Cd2SnS3 (Immm)

This crystal was derived from Pb2SnS3 (Imm2) by relaxing it anew from a structure of space group Imm2, then replacing Pb by Cd.

Our DFT code relaxed the cell in r2SCAN, with our DFT code's soft PAW datasets, plane waves to 500 eV, Gaussian smearing of 0.1 eV. A copy was also relaxed with PBEsol (our DFT code) and the machine-learned potential SevenNet-l3i5.

Computing times, on virtual CPUs of a shared AMD EPYC server
Method | k-points | One run
r2SCAN (our DFT code) | 9×9×9 | 66 s on 1 CPU
r2SCAN (VASP) | 9×9×9 | not given
PBEsol (our DFT code) | 9×9×9 | 52 s on 1 CPU
TASK (VASP) | 9×9×9 | not given
SCAN (VASP) | 9×9×9 | not given
HSE06 (our DFT code) | 9×9×9 | 50 s on 12 CPUs
SevenNet-l3i5 | n/a | under 1 s on 1 CPU
One run is the wall time to compute the 6-atom cell from scratch, at fixed geometry with those k-points, plus any analysis of its bands, orbitals and charges, which differs between methods.

The formation energy's elemental references include the S8 molecule. The density of states is a broadened average over interpolated bands, and can be 20% or more from the value at the Fermi level itself.

The crystal is orthorhombic (Immm). Its primitive cell in POSCAR format:
Cd2SnS3
1.0
0 0 3.9272
5.6517 0 0
-2.8258 5.8656 1.9636
S Sn Cd
3 1 2
Direct
0.0069 0.5 0
0.3304 0.1765 0.3531
0.6834 0.8235 0.6469
0.0069 0 0
0.6733 0.3336 0.6672
0.3405 0.6664 0.3328

Property | r2SCAN | PBEsol | SevenNet-l3i5
Formation energy (eV/atom) | −0.618 | −0.520 | −0.470
Volume per atom (Å³) | 21.70 | 20.97 | 22.06
Bulk modulus (GPa) | n/a | 73 | 65
Density of states at E_F (states/eV per atom) | 0.09 | 0.14 | n/a
Shear modulus (GPa) | n/a | 32 | 24
Debye temperature from elasticity (K) | n/a | 282 | 251
Highest phonon at Γ (cm⁻¹) | n/a | 227 | 217

It has no band gap in r2SCAN, and the states at the Fermi level are mainly S p and Sn s.

At 0 K, PBEsol finds no imaginary vibration at the zone centre, though SevenNet-l3i5 finds a vibration that is very soft or unstable.